Relaxed structures: Mn2FeC6N6

One point defect at a time was put into Mn2FeC6N6: N-on-C antisite; N vacancy; Mn vacancy. The perfect cell has 30 atoms. Its lattice was held, and the atoms relaxed.

Mn2FeC6N6 (P-31m), spin-polarized, relaxed in PBEsol:
{"group": "P-31m", "cell": {"a": 5.859, "c": 6.46}, "sites": [["C", "6k", 0, 0.2443, 0.6789], ["Fe", "1b", 0, 0, 0.5], ["Mn", "2c", "1/3", "2/3", 0], ["N", "6k", 0, 0.3826, 0.8126]]}

A neutral N-on-C antisite in Mn2FeC6N6 (P-31m), 30-atom cell, spin-polarized, relaxed in PBEsol:
30
Lattice="5.8592 0 0 -2.9296 5.0742 0 0 0 12.9195" pbc="T T T"
Mn 0.026 3.382 0.05
N 4.775 1.84 1.114
N 1.923 3.042 1.209
N -0.76 4.691 1.263
C 5.162 1.172 2.013
C 2.275 3.775 2.073
N -1.292 5.024 2.229
Fe 2.917 5.046 3.24
C 1.469 5.067 4.35
C 0.655 1.238 4.413
C 3.59 3.822 4.426
N 3.584 0 5.213
N 1.042 1.943 5.282
N 3.99 3.12 5.29
Mn 2.883 1.695 6.463
Mn -0.04 3.405 6.465
N 2.194 0.025 7.651
N 4.681 1.981 7.692
N 1.765 3.167 7.685
C 1.383 0.041 8.513
C 2.172 3.872 8.545
C 5.093 1.28 8.552
Fe -0.025 0.044 9.691
C 0.725 1.287 10.825
C -2.172 3.896 10.808
C 4.43 0.049 10.887
N 1.169 1.99 11.669
N -1.694 3.22 11.654
N 3.637 0.079 11.769
Mn 3.036 1.847 12.759

A neutral Mn vacancy in Mn2FeC6N6 (P-31m), 30-atom cell, spin-polarized, relaxed in PBEsol:
{"group": "P312", "cell": {"a": 5.859, "c": 12.92}, "sites": [["C", "6l", 0.0052, 0.2468, 0.6601], ["C", "6l", 0.257, 0.037, 0.1583], ["Fe", "2g", 0, 0, 0.2507], ["Mn", "1d", "1/3", "2/3", 0.5], ["Mn", "1e", "2/3", "1/3", 0], ["Mn", "1f", "2/3", "1/3", 0.5], ["N", "6l", 0.0015, 0.3831, 0.5932], ["N", "6l", 0.4032, 0.0835, 0.0891]]}
